Relaxed structures: AuCu2Zn

One point defect at a time was put into AuCu2Zn: Cu vacancy; Au-on-Cu antisite; Cu-on-Zn antisite. The perfect cell has 32 atoms. Its lattice was held, and the atoms relaxed.

A neutral Cu vacancy in AuCu2Zn (P4/mmm), 32-atom cell, relaxed in r2SCAN:
{"group": "Immm", "cell": {"a": 7.603, "b": 7.603, "c": 14.989}, "sites": [["Au", "8m", 0.2463, 0.5, 0.3772], ["Au", "8m", 0.2498, 0, 0.3746], ["Cu", "2a", 0, 0, 0], ["Cu", "2c", 0, 0, 0.5], ["Cu", "2d", 0, 0.5, 0], ["Cu", "4i", 0, 0, 0.25], ["Cu", "4j", 0, 0.5, 0.2513], ["Cu", "8k", 0.25, 0.25, 0.25], ["Cu", "8n", 0.2453, 0.2515, 0], ["Zn", "8l", 0, 0.2488, 0.1256], ["Zn", "8l", 0, 0.2534, 0.3783]]}

A neutral Cu vacancy in AuCu2Zn (P4/mmm), 32-atom cell, relaxed in PBEsol:
{"group": "Immm", "cell": {"a": 7.566, "b": 7.566, "c": 14.881}, "sites": [["Au", "8m", 0.2464, 0, 0.1228], ["Au", "8m", 0.2497, 0.5, 0.1254], ["Cu", "2b", 0, 0.5, 0.5], ["Cu", "2c", 0, 0, 0.5], ["Cu", "2d", 0, 0.5, 0], ["Cu", "4i", 0, 0, 0.2488], ["Cu", "4j", 0, 0.5, 0.25], ["Cu", "8k", 0.25, 0.25, 0.25], ["Cu", "8n", 0.2455, 0.2485, 0.5], ["Zn", "8l", 0, 0.2466, 0.1215], ["Zn", "8l", 0, 0.2512, 0.3744]]}

A neutral Cu vacancy in AuCu2Zn (P4/mmm), 32-atom cell, relaxed in r2SCAN+SOC:
{"group": "Immm", "cell": {"a": 7.597, "b": 7.597, "c": 14.947}, "sites": [["Au", "8m", 0.2469, 0, 0.123], ["Au", "8m", 0.2497, 0.5, 0.1253], ["Cu", "2b", 0, 0.5, 0.5], ["Cu", "2c", 0, 0, 0.5], ["Cu", "2d", 0, 0.5, 0], ["Cu", "4i", 0, 0, 0.2487], ["Cu", "4j", 0, 0.5, 0.2497], ["Cu", "8k", 0.25, 0.25, 0.25], ["Cu", "8n", 0.2456, 0.2489, 0.5], ["Zn", "8l", 0, 0.2461, 0.1216], ["Zn", "8l", 0, 0.251, 0.3744]]}

A neutral Au-on-Cu antisite in AuCu2Zn (P4/mmm), 32-atom cell, relaxed in r2SCAN:
{"group": "Immm", "cell": {"a": 7.603, "b": 7.603, "c": 14.989}, "sites": [["Au", "2a", 0, 0, 0], ["Au", "8m", 0.2409, 0.5, 0.3711], ["Au", "8m", 0.2487, 0.5, 0.1244], ["Cu", "2b", 0, 0.5, 0.5], ["Cu", "2c", 0, 0, 0.5], ["Cu", "2d", 0, 0.5, 0], ["Cu", "4i", 0, 0, 0.2504], ["Cu", "4j", 0, 0.5, 0.2477], ["Cu", "8k", 0.25, 0.25, 0.25], ["Cu", "8n", 0.2418, 0.249, 0.5], ["Zn", "8l", 0, 0.2465, 0.3743], ["Zn", "8l", 0, 0.2508, 0.128]]}

A neutral Au-on-Cu antisite in AuCu2Zn (P4/mmm), 32-atom cell, relaxed in PBEsol:
{"group": "Immm", "cell": {"a": 7.566, "b": 7.566, "c": 14.881}, "sites": [["Au", "2b", 0, 0.5, 0.5], ["Au", "8m", 0.2412, 0, 0.1287], ["Au", "8m", 0.2491, 0, 0.3755], ["Cu", "2a", 0, 0, 0], ["Cu", "2c", 0, 0, 0.5], ["Cu", "2d", 0, 0.5, 0], ["Cu", "4i", 0, 0, 0.2522], ["Cu", "4j", 0, 0.5, 0.2499], ["Cu", "8k", 0.25, 0.25, 0.25], ["Cu", "8n", 0.2427, 0.251, 0], ["Zn", "8l", 0, 0.2489, 0.3722], ["Zn", "8l", 0, 0.2533, 0.1257]]}

A neutral Au-on-Cu antisite in AuCu2Zn (P4/mmm), 32-atom cell, relaxed in r2SCAN+SOC:
{"group": "Immm", "cell": {"a": 7.597, "b": 7.597, "c": 14.947}, "sites": [["Au", "2a", 0, 0, 0], ["Au", "8m", 0.2412, 0.5, 0.3713], ["Au", "8m", 0.2489, 0.5, 0.1245], ["Cu", "2b", 0, 0.5, 0.5], ["Cu", "2c", 0, 0, 0.5], ["Cu", "2d", 0, 0.5, 0], ["Cu", "4i", 0, 0, 0.2503], ["Cu", "4j", 0, 0.5, 0.2479], ["Cu", "8k", 0.25, 0.25, 0.25], ["Cu", "8n", 0.2424, 0.249, 0.5], ["Zn", "8l", 0, 0.2468, 0.3743], ["Zn", "8l", 0, 0.251, 0.1278]]}

A neutral Cu-on-Zn antisite in AuCu2Zn (P4/mmm), 32-atom cell, relaxed in r2SCAN:
{"group": "I4/mmm", "cell": {"a": 7.603, "c": 14.989}, "sites": [["Au", "8f", 0.25, 0.25, 0.25], ["Au", "8h", 0.2492, 0.2492, 0.5], ["Cu", "2b", 0, 0, 0.5], ["Cu", "16n", 0, 0.2481, 0.3757], ["Cu", "16n", 0, 0.2503, 0.1248], ["Zn", "2a", 0, 0, 0], ["Zn", "4c", 0, 0.5, 0], ["Zn", "4d", 0, 0.5, 0.25], ["Zn", "4e", 0, 0, 0.2498]]}

A neutral Cu-on-Zn antisite in AuCu2Zn (P4/mmm), 32-atom cell, relaxed in PBEsol:
{"group": "I4/mmm", "cell": {"a": 7.566, "c": 14.881}, "sites": [["Au", "8f", 0.25, 0.25, 0.25], ["Au", "8h", 0.2492, 0.2492, 0.5], ["Cu", "2b", 0, 0, 0.5], ["Cu", "16n", 0, 0.248, 0.3757], ["Cu", "16n", 0, 0.2504, 0.1248], ["Zn", "2a", 0, 0, 0], ["Zn", "4c", 0, 0.5, 0], ["Zn", "4d", 0, 0.5, 0.25], ["Zn", "4e", 0, 0, 0.2498]]}

A neutral Cu-on-Zn antisite in AuCu2Zn (P4/mmm), 32-atom cell, relaxed in r2SCAN+SOC:
{"group": "I4/mmm", "cell": {"a": 7.597, "c": 14.947}, "sites": [["Au", "8f", 0.25, 0.25, 0.25], ["Au", "8h", 0.2492, 0.2492, 0], ["Cu", "2a", 0, 0, 0], ["Cu", "16n", 0, 0.2482, 0.1243], ["Cu", "16n", 0, 0.2503, 0.3751], ["Zn", "2b", 0, 0, 0.5], ["Zn", "4c", 0, 0.5, 0], ["Zn", "4d", 0, 0.5, 0.25], ["Zn", "4e", 0, 0, 0.2501]]}
